Relaxed structures: ZnAl2CGe

In ZnAl2CGe, every Zn atom was replaced by Ca, Cu, Cd or Pb. Each began in the structure of ZnAl2CGe, and the atoms and the lattice relaxed within its symmetry.

ZnAl2CGe (P3m1), unstable to distortion according to a learned potential, relaxed in PBE (GPAW) (doubtful):
{"group": "P3m1", "cell": {"a": 3.332, "c": 8.796}, "sites": [["Al", "1b", "1/3", "2/3", 0.5606], ["Al", "1c", "2/3", "1/3", 0.3], ["C", "1b", "1/3", "2/3", 0.3388], ["Ge", "1c", "2/3", "1/3", 0.7809], ["Zn", "1a", 0, 0, 0.0197]]}

CdAl2CGe (P3m1), held on the lattice of ZnAl2CGe, relaxed in PBE (GPAW) (doubtful):
{"group": "P3m1", "cell": {"a": 3.333, "c": 8.788}, "sites": [["Al", "1b", "1/3", "2/3", 0.5598], ["Al", "1c", "2/3", "1/3", 0.3068], ["C", "1b", "1/3", "2/3", 0.3394], ["Cd", "1a", 0, 0, 0.0271], ["Ge", "1c", "2/3", "1/3", 0.7669]]}
